Relaxed structures: CdSnAsSb

In CdSnAsSb, one Cd atom in 7 was replaced by Li, Zn or In. All runs used one cell of 28 atoms, in which the atoms and the lattice relaxed.

CdSnAsSb (R3m), relaxed in r2SCAN+SOC:
{"group": "R3m", "cell": {"a": 4.475, "c": 21.896}, "sites": [["As", "3a", 0, 0, 0.3548], ["Cd", "3a", 0, 0, 0], ["Sb", "3a", 0, 0, 0.8634], ["Sn", "3a", 0, 0, 0.4723]]}

CdSnAsSb (R3m), relaxed in HSE06:
{"group": "R3m", "cell": {"a": 4.474, "c": 21.94}, "sites": [["As", "3a", 0, 0, 0.6447], ["Cd", "3a", 0, 0, 0.0001], ["Sb", "3a", 0, 0, 0.1371], ["Sn", "3a", 0, 0, 0.5276]]}

Li substituting for Cd in CdSnAsSb (R3m), 1 in 7, relaxed in r2SCAN:
{"group": "R3", "cell": {"a": 11.747, "c": 21.96}, "sites": [["As", "3a", 0, 0, 0.6445], ["As", "9b", 0.046, 0.8078, 0.3116], ["As", "9b", 0.1511, 0.4397, 0.6456], ["Cd", "9b", 0.054, 0.812, 0.6662], ["Cd", "9b", 0.1373, 0.4249, 0.9994], ["Li", "3a", 0, 0, 0.004], ["Sb", "3a", 0, 0, 0.1346], ["Sb", "9b", 0.0475, 0.8099, 0.8029], ["Sb", "9b", 0.1417, 0.4277, 0.1363], ["Sn", "3a", 0, 0, 0.5272], ["Sn", "9b", 0.0467, 0.8104, 0.1942], ["Sn", "9b", 0.1433, 0.4292, 0.5292]]}

Li substituting for Cd in CdSnAsSb (R3m), 1 in 7, relaxed in PBEsol:
{"group": "R3", "cell": {"a": 11.678, "c": 21.665}, "sites": [["As", "3a", 0, 0, 0.6461], ["As", "9b", 0.045, 0.8073, 0.3128], ["As", "9b", 0.1509, 0.4396, 0.6478], ["Cd", "9b", 0.0536, 0.8118, 0.6662], ["Cd", "9b", 0.1369, 0.4256, 0.9993], ["Li", "3a", 0, 0, 0.0022], ["Sb", "3a", 0, 0, 0.1321], ["Sb", "9b", 0.0473, 0.8102, 0.8019], ["Sb", "9b", 0.1416, 0.4278, 0.1353], ["Sn", "3a", 0, 0, 0.5271], ["Sn", "9b", 0.0464, 0.8107, 0.1936], ["Sn", "9b", 0.1431, 0.429, 0.5295]]}

Li substituting for Cd in CdSnAsSb (R3m), 1 in 7, relaxed in HSE06:
{"group": "R3", "cell": {"a": 11.738, "c": 21.994}, "sites": [["As", "3a", 0, 0, 0.356], ["As", "9b", 0.0446, 0.2263, 0.0215], ["As", "9b", 0.1412, 0.7128, 0.3556], ["Cd", "9b", 0.046, 0.242, 0.667], ["Cd", "9b", 0.1454, 0.7208, 0.0003], ["Li", "3a", 0, 0, 0.9959], ["Sb", "3a", 0, 0, 0.8653], ["Sb", "9b", 0.0472, 0.239, 0.5299], ["Sb", "9b", 0.1432, 0.7142, 0.8634], ["Sn", "3a", 0, 0, 0.4729], ["Sn", "9b", 0.0474, 0.2373, 0.1375], ["Sn", "9b", 0.1438, 0.7134, 0.4726]]}

Zn substituting for Cd in CdSnAsSb (R3m), 1 in 7, relaxed in r2SCAN:
{"group": "R3", "cell": {"a": 11.766, "c": 21.822}, "sites": [["As", "3a", 0, 0, 0.3538], ["As", "9b", 0.0444, 0.2244, 0.0196], ["As", "9b", 0.146, 0.718, 0.3555], ["Cd", "9b", 0.0524, 0.243, 0.6661], ["Cd", "9b", 0.1426, 0.7181, 0.0006], ["Sb", "3a", 0, 0, 0.8683], ["Sb", "9b", 0.0453, 0.2378, 0.5293], ["Sb", "9b", 0.1423, 0.7137, 0.864], ["Sn", "3a", 0, 0, 0.4715], ["Sn", "9b", 0.0464, 0.2349, 0.1379], ["Sn", "9b", 0.1447, 0.7145, 0.4733], ["Zn", "3a", 0, 0, 0.001]]}

Zn substituting for Cd in CdSnAsSb (R3m), 1 in 7, relaxed in PBEsol:
{"group": "R3", "cell": {"a": 11.696, "c": 21.576}, "sites": [["As", "3a", 0, 0, 0.3523], ["As", "9b", 0.0445, 0.2247, 0.0181], ["As", "9b", 0.146, 0.7179, 0.3542], ["Cd", "9b", 0.0524, 0.2429, 0.6661], ["Cd", "9b", 0.1426, 0.718, 0.0009], ["Sb", "3a", 0, 0, 0.8695], ["Sb", "9b", 0.0451, 0.2378, 0.5304], ["Sb", "9b", 0.1422, 0.7135, 0.8652], ["Sn", "3a", 0, 0, 0.4717], ["Sn", "9b", 0.0462, 0.2348, 0.138], ["Sn", "9b", 0.1446, 0.7144, 0.4736], ["Zn", "3a", 0, 0, 0.0001]]}

Zn substituting for Cd in CdSnAsSb (R3m), 1 in 7, relaxed in HSE06:
{"group": "R3", "cell": {"a": 11.765, "c": 21.866}, "sites": [["As", "3a", 0, 0, 0.3543], ["As", "9b", 0.0447, 0.2258, 0.0203], ["As", "9b", 0.1456, 0.7176, 0.3558], ["Cd", "9b", 0.0519, 0.2424, 0.666], ["Cd", "9b", 0.1426, 0.7176, 0.0004], ["Sb", "3a", 0, 0, 0.8675], ["Sb", "9b", 0.0457, 0.2379, 0.5289], ["Sb", "9b", 0.1423, 0.7139, 0.8634], ["Sn", "3a", 0, 0, 0.4716], ["Sn", "9b", 0.0466, 0.2353, 0.1381], ["Sn", "9b", 0.1447, 0.7144, 0.4732], ["Zn", "3a", 0, 0, 0.002]]}

In substituting for Cd in CdSnAsSb (R3m), 1 in 7, relaxed in r2SCAN:
{"group": "R3", "cell": {"a": 11.877, "c": 21.919}, "sites": [["As", "3a", 0, 0, 0.3546], ["As", "9b", 0.0477, 0.2379, 0.0216], ["As", "9b", 0.1457, 0.7177, 0.3554], ["Cd", "9b", 0.0515, 0.2381, 0.6653], ["Cd", "9b", 0.1413, 0.7118, 0.9993], ["In", "3a", 0, 0, 0.9966], ["Sb", "3a", 0, 0, 0.8617], ["Sb", "9b", 0.0457, 0.2366, 0.5299], ["Sb", "9b", 0.1421, 0.7139, 0.864], ["Sn", "3a", 0, 0, 0.4724], ["Sn", "9b", 0.0469, 0.2363, 0.1406], ["Sn", "9b", 0.1414, 0.7161, 0.4733]]}

In substituting for Cd in CdSnAsSb (R3m), 1 in 7, relaxed in PBEsol:
{"group": "R3", "cell": {"a": 11.807, "c": 21.689}, "sites": [["As", "3a", 0, 0, 0.3532], ["As", "9b", 0.0479, 0.2391, 0.0205], ["As", "9b", 0.1458, 0.7179, 0.3538], ["Cd", "9b", 0.0518, 0.2381, 0.6656], ["Cd", "9b", 0.1415, 0.712, 0.9995], ["In", "3a", 0, 0, 0.997], ["Sb", "3a", 0, 0, 0.862], ["Sb", "9b", 0.0459, 0.2367, 0.531], ["Sb", "9b", 0.142, 0.714, 0.865], ["Sn", "3a", 0, 0, 0.4726], ["Sn", "9b", 0.0469, 0.2364, 0.1409], ["Sn", "9b", 0.1412, 0.7161, 0.4732]]}

In substituting for Cd in CdSnAsSb (R3m), 1 in 7, relaxed in r2SCAN+SOC:
{"group": "R3", "cell": {"a": 11.88, "c": 21.903}, "sites": [["As", "3a", 0, 0, 0.6454], ["As", "9b", 0.0509, 0.8122, 0.3113], ["As", "9b", 0.143, 0.4288, 0.6451], ["Cd", "9b", 0.0454, 0.8082, 0.6674], ["Cd", "9b", 0.1468, 0.4288, 0.0013], ["In", "3a", 0, 0, 0.0033], ["Sb", "3a", 0, 0, 0.1383], ["Sb", "9b", 0.0472, 0.8087, 0.8027], ["Sb", "9b", 0.1424, 0.4299, 0.1368], ["Sn", "3a", 0, 0, 0.5274], ["Sn", "9b", 0.0494, 0.8081, 0.1934], ["Sn", "9b", 0.1438, 0.4304, 0.526]]}

In substituting for Cd in CdSnAsSb (R3m), 1 in 7, relaxed in HSE06:
{"group": "R3", "cell": {"a": 11.873, "c": 21.937}, "sites": [["As", "3a", 0, 0, 0.355], ["As", "9b", 0.0475, 0.2375, 0.022], ["As", "9b", 0.1456, 0.7175, 0.3559], ["Cd", "9b", 0.0513, 0.2379, 0.6651], ["Cd", "9b", 0.1413, 0.7119, 0.9991], ["In", "3a", 0, 0, 0.9968], ["Sb", "3a", 0, 0, 0.8617], ["Sb", "9b", 0.0457, 0.2367, 0.5294], ["Sb", "9b", 0.142, 0.7139, 0.8635], ["Sn", "3a", 0, 0, 0.4726], ["Sn", "9b", 0.0468, 0.2362, 0.1407], ["Sn", "9b", 0.1416, 0.716, 0.4735]]}
